Crystal record: YRu3AlAs (P-6m2)

This crystal was derived from YRu3AlBi (P-6m2; itself made from LaRu3Si2 by substitution) by replacing Bi by As.

Our DFT code relaxed the cell in PBEsol, with our DFT code's soft PAW datasets, plane waves to 420 eV, Gaussian smearing of 0.1 eV. That geometry also served for the hybrid HSEsol (our DFT code). A copy was also relaxed with the hybrid HSE06 (our DFT code) and the machine-learned potential PET-OMat-S.

Computing times, on virtual CPUs of a shared Intel Xeon server
Method | k-points | One run
PBEsol (our DFT code) | 7×7×9 | 69 s on 1 CPU
MGGAC (VASP) | 7×7×9 | not given
revTPSS (VASP) | 7×7×9 | not given
HSEsol (our DFT code) | 6×6×7 | 8 min on 2 CPUs
HSE06 (our DFT code) | 6×6×7 | 88 s on 12 CPUs
RPA@r2SCAN (VASP) | n/a | not given
PET-OMat-S | n/a | under 1 s on 1 CPU
One run is the wall time to compute the 6-atom cell from scratch, at fixed geometry with those k-points, plus any analysis of its bands, orbitals and charges, which differs between methods. The RPA's time for a cell covers about twenty starts of its program, on the primitive cell and several k-meshes, which count as one run.

A machine-learned potential finds that this structure, once disturbed, distorts and gains at least 10 meV per atom. In a related crystal, the density of states at E_F still moved on a denser k-mesh. HSE06 tends to make a metal's bands too wide and its moments too large, so a GGA is often nearer to measurement. HSEsol tends to make a metal's bands too wide and its moments too large, so a GGA is often nearer to measurement. HSEsol is HSE06's screened hybrid on PBEsol in place of PBE. The density of states is a broadened average over interpolated bands, and can be 20% or more from the value at the Fermi level itself.

Method | Formation energy (eV/atom) | Volume per atom (Å³) | Density of states at E_F (states/eV per atom)
PBEsol | −0.415 | 16.50 | 0.88
HSE06 | −0.558 | 16.53 | 0.62
PET-OMat-S | −0.397 | 17.03 | n/a
HSEsol | n/a | n/a | 0.58

It has no band gap in PBEsol, and the states at the Fermi level are mainly Ru d. It has none in HSEsol or HSE06 either.

At 0 K, PET-OMat-S finds it unstable, with imaginary vibration at the zone centre (down to 64i cm⁻¹). The RPA's numerical error is about 5 meV per atom in a crystal with a clear gap and 15 in one without, or at times three times that, so it doesn't resolve smaller differences. In RPA@r2SCAN (VASP), at the PBEsol geometry and so with some strain energy, this crystal's formation energy from the elements is −0.431 eV/atom.

data_YRu3AlAs
_symmetry_space_group_name_H-M 'P-6m2'
_symmetry_Int_Tables_number 187
_cell_length_a 5.485
_cell_length_b 5.485
_cell_length_c 3.8
_cell_angle_alpha 90
_cell_angle_beta 90
_cell_angle_gamma 120
loop_
_atom_site_label
_atom_site_fract_x
_atom_site_fract_y
_atom_site_fract_z
Al1 0.6667 0.3333 0
Y1 0.3333 0.6667 0
Ru1 0.3329 0.1665 0.5
As1 0 0 0